Relaxed structures: SnGeSi4C4

Hydrostatic pressure was applied to SnGeSi4C4. The atoms and the lattice relaxed at each pressure.

SnGeSi4C4 (Cm), at 3 GPa, relaxed in r2SCAN (VASP):
{"group": "Cm", "cell": {"a": 17.278, "b": 3.239, "c": 4.76, "beta": 105.46}, "sites": [["C", "2a", 0.092, 0, 0.777], ["C", "2a", 0.2026, 0.5, 0.475], ["C", "2a", 0.4103, 0.5, 0.6704], ["C", "2a", 0.4943, 0, 0.2524], ["Ge", "2a", 0.2988, 0, 0.0558], ["Si", "2a", 0.1866, 0, 0.6647], ["Si", "2a", 0.3055, 0.5, 0.3992], ["Si", "2a", 0.4136, 0, 0.8972], ["Si", "2a", 0.4957, 0.5, 0.478], ["Sn", "2a", 0.1007, 0.5, 0.0803]]}

SnGeSi4C4 (Cm), at 3 GPa, relaxed in PBEsol (VASP):
{"group": "Cm", "cell": {"a": 17.273, "b": 3.23, "c": 4.753, "beta": 105.41}, "sites": [["C", "2a", 0.0917, 0, 0.7777], ["C", "2a", 0.2022, 0.5, 0.4741], ["C", "2a", 0.4106, 0.5, 0.6704], ["C", "2a", 0.4947, 0, 0.2524], ["Ge", "2a", 0.2987, 0, 0.0547], ["Si", "2a", 0.1862, 0, 0.6639], ["Si", "2a", 0.3056, 0.5, 0.4027], ["Si", "2a", 0.414, 0, 0.8964], ["Si", "2a", 0.4956, 0.5, 0.4772], ["Sn", "2a", 0.1007, 0.5, 0.0805]]}

SnGeSi4C4 (Cm), at 6 GPa, relaxed in r2SCAN (VASP):
{"group": "Cm", "cell": {"a": 17.188, "b": 3.22, "c": 4.735, "beta": 105.44}, "sites": [["C", "2a", 0.0919, 0, 0.777], ["C", "2a", 0.2026, 0.5, 0.4749], ["C", "2a", 0.4104, 0.5, 0.6704], ["C", "2a", 0.4943, 0, 0.2524], ["Ge", "2a", 0.2988, 0, 0.0555], ["Si", "2a", 0.1866, 0, 0.6646], ["Si", "2a", 0.3055, 0.5, 0.3999], ["Si", "2a", 0.4136, 0, 0.8969], ["Si", "2a", 0.4956, 0.5, 0.4777], ["Sn", "2a", 0.1007, 0.5, 0.0807]]}

SnGeSi4C4 (Cm), at 6 GPa, relaxed in PBEsol (VASP):
{"group": "Cm", "cell": {"a": 17.183, "b": 3.21, "c": 4.728, "beta": 105.39}, "sites": [["C", "2a", 0.0915, 0, 0.7776], ["C", "2a", 0.2022, 0.5, 0.4739], ["C", "2a", 0.4107, 0.5, 0.6705], ["C", "2a", 0.4947, 0, 0.2523], ["Ge", "2a", 0.2987, 0, 0.0543], ["Si", "2a", 0.1862, 0, 0.6639], ["Si", "2a", 0.3057, 0.5, 0.4037], ["Si", "2a", 0.414, 0, 0.8962], ["Si", "2a", 0.4955, 0.5, 0.4769], ["Sn", "2a", 0.1008, 0.5, 0.0809]]}

SnGeSi4C4 (Cm), at 12 GPa, relaxed in r2SCAN (VASP):
{"group": "Cm", "cell": {"a": 17.024, "b": 3.185, "c": 4.69, "beta": 105.41}, "sites": [["C", "2a", 0.0917, 0, 0.7768], ["C", "2a", 0.2026, 0.5, 0.4747], ["C", "2a", 0.4105, 0.5, 0.6705], ["C", "2a", 0.4943, 0, 0.2524], ["Ge", "2a", 0.2987, 0, 0.0549], ["Si", "2a", 0.1865, 0, 0.6646], ["Si", "2a", 0.3057, 0.5, 0.4012], ["Si", "2a", 0.4137, 0, 0.8964], ["Si", "2a", 0.4955, 0.5, 0.4771], ["Sn", "2a", 0.1009, 0.5, 0.0815]]}

SnGeSi4C4 (Cm), at 12 GPa, relaxed in PBEsol (VASP):
{"group": "Cm", "cell": {"a": 17.021, "b": 3.173, "c": 4.683, "beta": 105.35}, "sites": [["C", "2a", 0.0913, 0, 0.7773], ["C", "2a", 0.2021, 0.5, 0.4734], ["C", "2a", 0.4109, 0.5, 0.6705], ["C", "2a", 0.4947, 0, 0.2522], ["Ge", "2a", 0.2986, 0, 0.0537], ["Si", "2a", 0.1861, 0, 0.6638], ["Si", "2a", 0.3059, 0.5, 0.4055], ["Si", "2a", 0.4141, 0, 0.8958], ["Si", "2a", 0.4954, 0.5, 0.4762], ["Sn", "2a", 0.101, 0.5, 0.0816]]}
